BaSr3N4Cl2 (P1)

This crystal was modelled from Sr2N2Cl (C2/c) by replacing 25% of the Sr by Ba in an ordered pattern.

How was it computed?
We optimised the atoms and lattice with plane-wave r2SCAN. For comparison we relaxed it with the hybrid HSE06 and PBEsol.

Computing times, on virtual CPUs of a shared AMD EPYC server
Method | k-points | One run
r2SCAN | 9×9×5 | 3.1 min on 2 CPUs
PBEsol | 9×9×5 | 4.2 min on 1 CPU
r2SCAN+D3(BJ)-ATM | 9×9×5 | 2.3 min on 2 CPUs
HSE06 | 9×9×5 | 1.7 min on 12 CPUs
One run is the wall time to compute the 10-atom cell from scratch, at fixed geometry with those k-points, plus any analysis of its bands, orbitals and charges, which differs between methods.

HSE06 tends to make a metal's bands too wide and its moments too large, so a GGA is often nearer to measurement. The density of states is a broadened average over interpolated bands, and can be 20% or more from the value at the Fermi level itself. A review of the runs doubts the band gap and density of states from HSE06, as a missing or small moment may come from starting with too little spin, or none.

Where are the atoms?
data_BaSr3N4Cl2
_symmetry_space_group_name_H-M 'P1'
_symmetry_Int_Tables_number 1
_cell_length_a 4.159
_cell_length_b 6.881
_cell_length_c 7.723
_cell_angle_alpha 78.28
_cell_angle_beta 74.79
_cell_angle_gamma 89.91
loop_
_atom_site_label
_atom_site_fract_x
_atom_site_fract_y
_atom_site_fract_z
N1 0.4041 0.4659 0.4538
N2 0.5778 0.5198 0.5566
N3 0.8631 0.0298 0.5618
N4 0.1359 0.9793 0.4561
Cl1 0.2852 0.7397 0.9824
Cl2 0.7426 0.2656 0.9933
Ba1 0.6552 0.8477 0.284
Sr1 0.3497 0.1539 0.7082
Sr2 0.9454 0.6546 0.6997
Sr3 0.0409 0.3437 0.3041

What does the calculation predict?
Formation energy (eV/atom): r2SCAN gives −1.384, HSE06 gives −1.169, PBEsol gives −1.301
Volume per atom (Å³): r2SCAN gives 20.85, HSE06 gives 20.94, PBEsol gives 20.09
Bulk modulus (GPa): PBEsol gives 46
Density of states within 0.4 eV of E_F (states/eV per atom): r2SCAN gives 0.39, HSE06 gives 0.15, PBEsol gives 0.38

It has no band gap in r2SCAN, and the states at the Fermi level are mainly N p. It has none in HSE06 either.

What is known of its stability?
At 0 K, r2SCAN finds no imaginary vibration at the zone centre. Its r2SCAN energy of mixing from Sr2N2Cl and Ba2N2Cl in the C2/c structure is +8 meV/atom.